Relaxed structures: Mo3VSe3Te5

In Mo3VSe3Te5, one Mo atom in 9 (site 2 of 3) was replaced by Al, Cr or Ga. All runs used one cell of 36 atoms, in which the atoms and the lattice relaxed.

Mo3VSe3Te5 (P3m1), spin-polarized, relaxed in rVV10:
{"group": "P3m1", "cell": {"a": 3.516, "c": 27.458}, "sites": [["Mo", "1b", "1/3", "2/3", 0.373], ["Mo", "1b", "1/3", "2/3", 0.8833], ["Mo", "1c", "2/3", "1/3", 0.636], ["Se", "1b", "1/3", "2/3", 0.0552], ["Se", "1b", "1/3", "2/3", 0.6949], ["Se", "1c", "2/3", "1/3", 0.942], ["Te", "1b", "1/3", "2/3", 0.177], ["Te", "1b", "1/3", "2/3", 0.5679], ["Te", "1c", "2/3", "1/3", 0.3053], ["Te", "1c", "2/3", "1/3", 0.4405], ["Te", "1c", "2/3", "1/3", 0.8151], ["V", "1c", "2/3", "1/3", 0.1097]]}

Al substituting for Mo (site 2 of 3) in Mo3VSe3Te5 (P3m1), 1 in 9, spin-polarized, relaxed in rVV10:
{"group": "P31m", "cell": {"a": 6.128, "c": 27.45}, "sites": [["Al", "1a", 0, 0, 0.6525], ["Mo", "2b", "1/3", "2/3", 0.6339], ["Mo", "3c", 0, 0.3334, 0.8841], ["Mo", "3c", 0, 0.3341, 0.3714], ["Se", "1a", 0, 0, 0.9424], ["Se", "2b", "1/3", "2/3", 0.9424], ["Se", "3c", 0, 0.3333, 0.0548], ["Se", "3c", 0, 0.3511, 0.6957], ["Te", "1a", 0, 0, 0.3043], ["Te", "1a", 0, 0, 0.4386], ["Te", "1a", 0, 0, 0.816], ["Te", "2b", "1/3", "2/3", 0.3041], ["Te", "2b", "1/3", "2/3", 0.4389], ["Te", "2b", "1/3", "2/3", 0.8161], ["Te", "3c", 0, 0.3308, 0.5668], ["Te", "3c", 0, 0.3333, 0.1764], ["V", "1a", 0, 0, 0.1092], ["V", "2b", "1/3", "2/3", 0.1092]]}

Al substituting for Mo (site 2 of 3) in Mo3VSe3Te5 (P3m1), 1 in 9, spin-polarized, relaxed in r2SCAN+rVV10 (doubtful):
{"group": "P31m", "cell": {"a": 6.057, "c": 27.275}, "sites": [["Al", "1a", 0, 0, 0.6445], ["Mo", "2b", "1/3", "2/3", 0.636], ["Mo", "3c", 0, 0.3336, 0.8834], ["Mo", "3c", 0, 0.3338, 0.3721], ["Se", "1a", 0, 0, 0.9409], ["Se", "2b", "1/3", "2/3", 0.941], ["Se", "3c", 0, 0.3333, 0.0556], ["Se", "3c", 0, 0.3419, 0.6945], ["Te", "1a", 0, 0, 0.3058], ["Te", "1a", 0, 0, 0.4385], ["Te", "1a", 0, 0, 0.8164], ["Te", "2b", "1/3", "2/3", 0.3057], ["Te", "2b", "1/3", "2/3", 0.4386], ["Te", "2b", "1/3", "2/3", 0.8163], ["Te", "3c", 0, 0.3333, 0.1761], ["Te", "3c", 0, 0.3378, 0.5684], ["V", "1a", 0, 0, 0.1095], ["V", "2b", "1/3", "2/3", 0.1095]]}

Cr substituting for Mo (site 2 of 3) in Mo3VSe3Te5 (P3m1), 1 in 9, spin-polarized, relaxed in rVV10:
{"group": "P31m", "cell": {"a": 6.089, "c": 27.383}, "sites": [["Cr", "1a", 0, 0, 0.636], ["Mo", "2b", "1/3", "2/3", 0.6368], ["Mo", "3c", 0, 0.3337, 0.8824], ["Mo", "3c", 0, 0.334, 0.3737], ["Se", "1a", 0, 0, 0.9413], ["Se", "2b", "1/3", "2/3", 0.9413], ["Se", "3c", 0, 0.3225, 0.6937], ["Se", "3c", 0, 0.3333, 0.0549], ["Te", "1a", 0, 0, 0.3059], ["Te", "1a", 0, 0, 0.4412], ["Te", "1a", 0, 0, 0.8143], ["Te", "2b", "1/3", "2/3", 0.3057], ["Te", "2b", "1/3", "2/3", 0.4415], ["Te", "2b", "1/3", "2/3", 0.814], ["Te", "3c", 0, 0.3258, 0.5695], ["Te", "3c", 0, 0.3333, 0.1771], ["V", "1a", 0, 0, 0.1096], ["V", "2b", "1/3", "2/3", 0.1096]]}

Cr substituting for Mo (site 2 of 3) in Mo3VSe3Te5 (P3m1), 1 in 9, spin-polarized, relaxed in r2SCAN+rVV10 (doubtful):
{"group": "P31m", "cell": {"a": 6.021, "c": 27.286}, "sites": [["Cr", "1a", 0, 0, 0.6364], ["Mo", "2b", "1/3", "2/3", 0.6368], ["Mo", "3c", 0, 0.3336, 0.8825], ["Mo", "3c", 0, 0.3337, 0.3734], ["Se", "1a", 0, 0, 0.9405], ["Se", "2b", "1/3", "2/3", 0.9405], ["Se", "3c", 0, 0.3265, 0.693], ["Se", "3c", 0, 0.3333, 0.0556], ["Te", "1a", 0, 0, 0.3068], ["Te", "1a", 0, 0, 0.4399], ["Te", "1a", 0, 0, 0.8155], ["Te", "2b", "1/3", "2/3", 0.3067], ["Te", "2b", "1/3", "2/3", 0.4401], ["Te", "2b", "1/3", "2/3", 0.8153], ["Te", "3c", 0, 0.3287, 0.5698], ["Te", "3c", 0, 0.3333, 0.1765], ["V", "1a", 0, 0, 0.1098], ["V", "2b", "1/3", "2/3", 0.1098]]}

Ga substituting for Mo (site 2 of 3) in Mo3VSe3Te5 (P3m1), 1 in 9, spin-polarized, relaxed in rVV10:
36
Lattice="-0.0243 6.1573 0.0217 -5.296 -3.0576 -0.0444 0.1882 0.1051 27.4717" pbc="T T T"
Se -1.766 1.036 1.503
Se -3.547 4.122 1.503
Se -0.009 4.108 1.525
V -3.545 2.066 2.984
V -0.006 2.052 3.006
V -1.787 5.138 3.006
Te -1.786 1.024 4.834
Te -3.567 4.11 4.835
Te -0.029 4.096 4.857
Te -3.557 2.05 8.331
Te -0.023 2.035 8.355
Te -1.802 5.124 8.353
Mo -1.803 1.007 10.191
Mo -3.582 4.094 10.181
Mo -0.044 4.081 10.203
Te -3.588 2.044 12.021
Te -0.041 2.025 12.042
Te -1.823 5.101 12.043
Te -1.948 0.931 15.336
Te -3.652 -2.038 15.634
Te -0.076 3.995 15.68
Mo -1.645 -0.899 17.393
Mo -3.382 2.109 17.393
Ga -4.791 -0.708 18.027
Se -1.555 1.159 18.921
Se -5.15 1.459 19.163
Se -3.118 4.054 19.184
Te -5.051 -0.843 22.383
Te -1.515 -0.849 22.414
Te -3.288 2.222 22.415
Mo -3.293 -1.885 24.254
Mo -5.075 1.2 24.254
Mo -1.532 1.189 24.284
Se -5.07 -0.853 25.851
Se -1.534 -0.871 25.873
Se -3.317 2.217 25.872
